FePbGe (Pbcm)

FePbGe was modelled from FeSn2 (I4/mcm) by replacing 50% of the Sn by Pb in an ordered pattern, then replacing Sn by Ge, then rearranging the Pb and Ge atoms into a pattern of space group Pbcm.

Method
VASP relaxed the cell in r2SCAN, with PBE PAW potentials (Fe, Ge_d, Pb_d), a 500 eV cutoff, Gaussian smearing of 0.1 eV. A copy was also relaxed with PBEsol (VASP) and the machine-learned potential MACE-MPA-0.

Computing times, on virtual CPUs of a shared Intel Xeon server
Method | k-points | One run
r2SCAN (VASP) | 6×5×5 | not given
r2SCAN (GPAW) | 6×5×5 | 13 min on 8 CPUs
PBEsol (VASP) | 6×5×5 | not given
MS-PBEl (VASP) | 6×5×5 | not given
rSCAN (VASP) | 6×5×5 | not given
MACE-MPA-0 | n/a | under 1 s on 1 CPU
PBEsol+DMFT (w2dynamics) | 6×6×6 | not given
One run is the wall time to compute the 12-atom cell from scratch, at fixed geometry with those k-points, plus any analysis of its bands, orbitals and charges, which differs between methods. DMFT's k-points and times are for primitive cells, which can have fewer atoms, and one run covers its bands and all the iterations of its loop.

r2SCAN tends to overstate a metal's moments. Bulk FePbGe (Pbcm order) was computed with parallel spins. At its relaxed geometry under PBEsol, one antiparallel start ends about 90 meV per magnetic atom higher, and no other order was tried. That test may not hold for r2SCAN, which finds much larger moments.

Structure
data_FePbGe
_symmetry_space_group_name_H-M 'Pbcm'
_symmetry_Int_Tables_number 57
_cell_length_a 6.585
_cell_length_b 6.599
_cell_length_c 5.234
_cell_angle_alpha 90
_cell_angle_beta 90
_cell_angle_gamma 90
loop_
_atom_site_label
_atom_site_fract_x
_atom_site_fract_y
_atom_site_fract_z
Fe1 0.299 0.25 0
Pb1 0.101 0.6026 0.25
Ge1 0.5788 0.4394 0.25

Stability
At 0 K, MACE-MPA-0 finds no imaginary vibration in a supercell of 24 atoms. In r2SCAN it is unstable against its elements.

Properties
Property | r2SCAN | PBEsol | MACE-MPA-0
Formation energy (eV/atom) | 0.258 | 0.133 | 0.201
Spin moment per atom (μB) | 0.82 | 0.52 | n/a
Volume per atom (Å³) | 18.95 | 17.45 | 18.76
Bulk modulus (GPa) | n/a | n/a | 53

It has no band gap in r2SCAN, and the states at the Fermi level are mainly Fe d. Dynamical mean-field theory (PBEsol+DMFT in w2dynamics; U = 6.6 eV and J = 0.82 eV on Fe d) describes the paramagnet at 600 K. Such results depend on U and J. The paramagnet is a metal whose quasiparticles are damped, so its mass enhancement is rough. It has a mass enhancement of 4.0 and unscreened d moments of up to 1.6 μB.